Relaxed structures: Cs2H2SSe

Hydrostatic pressure was applied to Cs2H2SSe. The atoms and the lattice relaxed at each pressure.

Cs2H2SSe (P-1), relaxed in PBEsol (GPAW):
{"group": "P-1", "cell": {"a": 7.242, "b": 7.268, "c": 7.748, "alpha": 103.68, "beta": 108.95, "gamma": 95.54}, "sites": [["Cs", "2i", 0.1207, 0.3582, 0.2512], ["Cs", "2i", 0.3884, 0.1568, 0.77], ["H", "2i", 0.0895, 0.8017, 0.4218], ["H", "2i", 0.3928, 0.713, 0.5961], ["S", "2i", 0.3725, 0.6413, 0.7376], ["Se", "2i", 0.128, 0.8651, 0.2656]]}

Cs2H2SSe (P-1), relaxed in r2SCAN+D4 (VASP):
{"group": "P-1", "cell": {"a": 7.364, "b": 7.373, "c": 7.844, "alpha": 105.1, "beta": 106.05, "gamma": 97.55}, "sites": [["Cs", "2i", 0.1152, 0.3676, 0.2529], ["Cs", "2i", 0.3902, 0.1479, 0.7685], ["H", "2i", 0.0662, 0.8158, 0.4062], ["H", "2i", 0.4328, 0.6992, 0.6132], ["S", "2i", 0.379, 0.6335, 0.7402], ["Se", "2i", 0.1233, 0.8731, 0.2592]]}

Cs2H2SSe (P-1), relaxed in WC (SIESTA):
{"group": "P-1", "cell": {"a": 7.248, "b": 7.263, "c": 7.732, "alpha": 105.02, "beta": 106.17, "gamma": 97.45}, "sites": [["Cs", "2i", 0.1149, 0.3672, 0.251], ["Cs", "2i", 0.3929, 0.1494, 0.7708], ["H", "2i", 0.0675, 0.8166, 0.4173], ["H", "2i", 0.4361, 0.7036, 0.607], ["S", "2i", 0.3765, 0.6327, 0.7366], ["Se", "2i", 0.1232, 0.8756, 0.2634]]}

Cs2H2SSe (P-1), at 1.5 GPa, relaxed in r2SCAN (VASP):
{"group": "P-1", "cell": {"a": 6.083, "b": 7.382, "c": 7.424, "alpha": 73.17, "beta": 86.45, "gamma": 82.72}, "sites": [["Cs", "2i", 0.2589, 0.144, 0.1046], ["Cs", "2i", 0.2636, 0.6284, 0.6298], ["H", "2i", 0.0638, 0.1428, 0.7148], ["H", "2i", 0.0993, 0.6339, 0.2352], ["S", "2i", 0.2646, 0.631, 0.108], ["Se", "2i", 0.2686, 0.1271, 0.6022]]}

Cs2H2SSe (P-1), at 1.5 GPa, relaxed in PBEsol (GPAW):
{"group": "P-1", "cell": {"a": 5.92, "b": 7.261, "c": 7.266, "alpha": 73.46, "beta": 85.44, "gamma": 82.26}, "sites": [["Cs", "2i", 0.2584, 0.1447, 0.1049], ["Cs", "2i", 0.2615, 0.6279, 0.6285], ["H", "2i", 0.0596, 0.1452, 0.7221], ["H", "2i", 0.0882, 0.6404, 0.2357], ["S", "2i", 0.2672, 0.6295, 0.1084], ["Se", "2i", 0.2721, 0.1241, 0.602]]}

Cs2H2SSe (P-1), at 1.5 GPa, relaxed in r2SCAN+D4 (VASP):
{"group": "P-1", "cell": {"a": 6.046, "b": 7.354, "c": 7.392, "alpha": 73.1, "beta": 86.3, "gamma": 82.83}, "sites": [["Cs", "2i", 0.2579, 0.1433, 0.1049], ["Cs", "2i", 0.2627, 0.6277, 0.6296], ["H", "2i", 0.0645, 0.1436, 0.7162], ["H", "2i", 0.0987, 0.6336, 0.2357], ["S", "2i", 0.2655, 0.6306, 0.1081], ["Se", "2i", 0.2694, 0.1259, 0.602]]}
